Hf4PtAg (P4/mmm)

This crystal was modelled from Hf4PtPd (P4/mmm) by replacing Pd by Ag.

Our DFT code relaxed the cell in r2SCAN, with our DFT code's soft PAW datasets, plane waves to 500 eV, Gaussian smearing of 0.1 eV. That geometry also served for RPA@r2SCAN (VASP). A copy was also relaxed with the hybrid HSE06 (our DFT code) and PBEsol (our DFT code).

Computing times, on virtual CPUs of a shared AMD EPYC server
Method | k-points | One run
r2SCAN (our DFT code) | 11×11×4 | 64 s on 1 CPU
r2SCAN (VASP) | 11×11×4 | not given
PBEsol (our DFT code) | 11×11×4 | 34 s on 1 CPU
rMS-RPBEl (VASP) | 11×11×4 | not given
r2SCAN (our DFT code, second run) | 11×11×4 | 44 s on 1 CPU
HISS (our DFT code) | 9×9×3 | 33 s on 6 CPUs
HSE06 (our DFT code) | 9×9×3 | 34 s on 6 CPUs
RPA@r2SCAN (VASP) | n/a | not given
One run is the wall time to compute the 6-atom cell from scratch, at fixed geometry with those k-points, plus any analysis of its bands, orbitals and charges, which differs between methods. The RPA's time for a cell covers about twenty starts of its program, on the primitive cell and several k-meshes, which count as one run.

The RPA's numerical error is about 5 meV per atom in a crystal with a clear gap and 15 in one without, or at times three times that, so it doesn't resolve smaller differences. HSE06 tends to make a metal's bands too wide and its moments too large, so a GGA is often nearer to measurement. The density of states is a broadened average over interpolated bands, and can be 20% or more from the value at the Fermi level itself.

{"space_group": "P4/mmm (No. 123)", "abc_angstrom": [3.266, 3.266, 11.199], "angles": [90, 90, 90], "sites": [["Ag", "1a", 0, 0, 0], ["Hf", "2g", 0, 0, 0.3492], ["Hf", "2h", 0.5, 0.5, 0.1706], ["Pt", "1d", 0.5, 0.5, 0.5]]}

Property | r2SCAN | HSE06 | PBEsol | RPA@r2SCAN
Formation energy (eV/atom) | −0.446 | −0.464 | −0.434 | −0.413
Volume per atom (Å³) | 19.91 | 20.15 | 19.44 | n/a
Bulk modulus (GPa) | n/a | 133 | 142 | n/a
Density of states at E_F (states/eV per atom) | 0.51 | 0.45 | 0.52 | n/a
Shear modulus (GPa) | n/a | 61 | 60 | n/a
Debye temperature from elasticity (K) | n/a | 256 | 252 | n/a
Highest phonon at Γ (cm⁻¹) | 173 | 176 | 173 | n/a

It has no band gap in r2SCAN. It has none in HISS or HSE06 either.

At 0 K, r2SCAN finds no imaginary vibration at the zone centre.